Relaxed structures: Li3PS2Se2

Films of Li3PS2Se2 with (100) faces were cut to different thicknesses. Each has the bulk's composition, and bare surfaces. Indices refer to the conventional cell of the ordered crystal (P-421m). The in-plane lattice was held at the bulk's, and all atoms relaxed.

Li3PS2Se2 (P-421m), relaxed in PBE:
{"group": "P-42_1m", "cell": {"a": 6.17, "c": 9.1}, "sites": [["Li", "2a", 0, 0, 0], ["Li", "2b", 0, 0, 0.5], ["Li", "2c", 0, 0.5, 0.8603], ["P", "2c", 0, 0.5, 0.2301], ["S", "4e", 0.1911, 0.6911, 0.0934], ["Se", "4e", 0.2182, 0.2818, 0.3563]]}

The (100) surface of Li3PS2Se2 (P-421m), 6.2 Å film, relaxed in PBE:
16
Lattice="6.1699 0 0 0 9.0996 0 0 0 18.7771" pbc="T T F"
Se 1.859 3.992 6.521
S 4.06 6.744 6.568
Li 0.01 5.806 7.275
P 3.024 5.427 7.727
Li 0.302 3.01 8.243
Li 3.011 8.434 8.213
S 1.722 6.548 8.873
Se 4.523 4.403 9.142
Se 1.438 1.284 9.635
S 4.807 8.239 9.904
Li 3.387 2.677 10.534
Li 6.096 6.353 10.564
P 6.109 0.26 11.05
Li 3.095 8.981 11.502
S 0.975 8.043 12.209
Se 4.944 1.695 12.256

The (100) surface of Li3PS2Se2 (P-421m), 9.2 Å film, relaxed in PBE:
24
Lattice="6.1699 0 0 0 9.0996 0 0 0 21.8603" pbc="T T F"
Se 1.935 3.93 6.559
S 3.833 6.877 6.602
P 2.922 5.45 7.739
Li 5.68 6.634 8.021
Li 0.105 3.275 8.135
Li 2.838 8.575 8.348
S 1.645 6.55 8.992
Se 4.405 4.537 9.253
Se 1.3 1.549 9.532
S 4.925 8.248 9.798
P 0 0.359 10.93
Li 3.085 2.923 10.93
Li 0 6.212 10.93
Li 3.085 6.757 10.93
S 1.245 8.248 12.062
Se 4.87 1.549 12.328
Se 1.765 4.537 12.608
S 4.525 6.55 12.868
Li 3.332 8.575 13.512
Li 6.065 3.275 13.726
Li 0.49 6.634 13.839
P 3.248 5.45 14.121
Se 4.235 3.93 15.301
S 2.337 6.877 15.259

The (100) surface of Li3PS2Se2 (P-421m), 12.3 Å film, relaxed in PBE:
32
Lattice="6.1699 0 0 0 9.0996 0 0 0 24.9435" pbc="T T F"
Se 2.061 3.907 6.561
S 3.928 6.855 6.633
P 3.04 5.41 7.773
Li 5.796 6.574 8.046
Li 0.209 3.213 8.081
Li 2.887 8.509 8.267
S 1.755 6.47 9.056
Se 4.551 4.481 9.231
Se 1.4 1.483 9.47
S 4.997 8.247 9.755
Li 3.207 2.88 10.816
P 0.053 0.373 10.891
Li 3.12 7.139 10.918
Li 6.16 6.125 11.05
S 1.247 8.226 12.057
Se 4.949 1.605 12.23
Se 1.864 4.082 12.713
S 4.332 6.561 12.887
Li 3.075 8.662 13.894
Li 0.036 7.648 14.026
Li 0.122 2.807 14.127
P 3.138 5.314 14.053
S 1.912 6.54 15.188
Se 4.485 4.205 15.473
Se 1.466 1.206 15.713
S 4.84 8.317 15.887
Li 5.972 6.278 16.676
Li 3.294 2.474 16.863
Li 2.711 8.213 16.898
P 6.125 0.277 17.171
S 0.843 7.932 18.311
Se 5.145 1.78 18.382

The (100) surface of Li3PS2Se2 (P-421m), 15.4 Å film, relaxed in PBE:
40
Lattice="6.1699 0 0 0 9.0996 0 0 0 28.0267" pbc="T T F"
Se 1.996 3.941 6.566
S 3.886 6.871 6.637
P 2.993 5.432 7.781
Li 5.761 6.567 8.036
Li 0.147 3.213 8.069
Li 2.852 8.524 8.267
S 1.713 6.499 9.064
Se 4.504 4.488 9.225
Se 1.333 1.493 9.472
S 4.958 8.238 9.762
Li 3.134 2.9 10.791
P 6.159 0.386 10.899
Li 3.052 7.214 10.936
Li 6.126 6.139 11.042
S 1.195 8.285 12.099
Se 4.849 1.609 12.212
Se 1.772 4.143 12.642
S 4.279 6.566 12.872
Li 0 2.873 14.013
P 3.085 5.301 14.013
Li 0 7.509 14.013
Li 3.085 8.707 14.013
S 1.891 6.566 15.155
Se 4.398 4.143 15.384
Se 1.321 1.609 15.815
S 4.975 8.285 15.927
Li 0.043 6.139 16.985
P 0.011 0.386 17.127
Li 3.118 7.214 17.091
Li 3.036 2.9 17.236
S 1.212 8.238 18.264
Se 4.837 1.493 18.555
Se 1.666 4.488 18.801
S 4.457 6.499 18.963
Li 3.318 8.524 19.76
Li 6.023 3.213 19.958
Li 0.409 6.567 19.99
P 3.177 5.432 20.246
S 2.284 6.871 21.39
Se 4.174 3.941 21.461
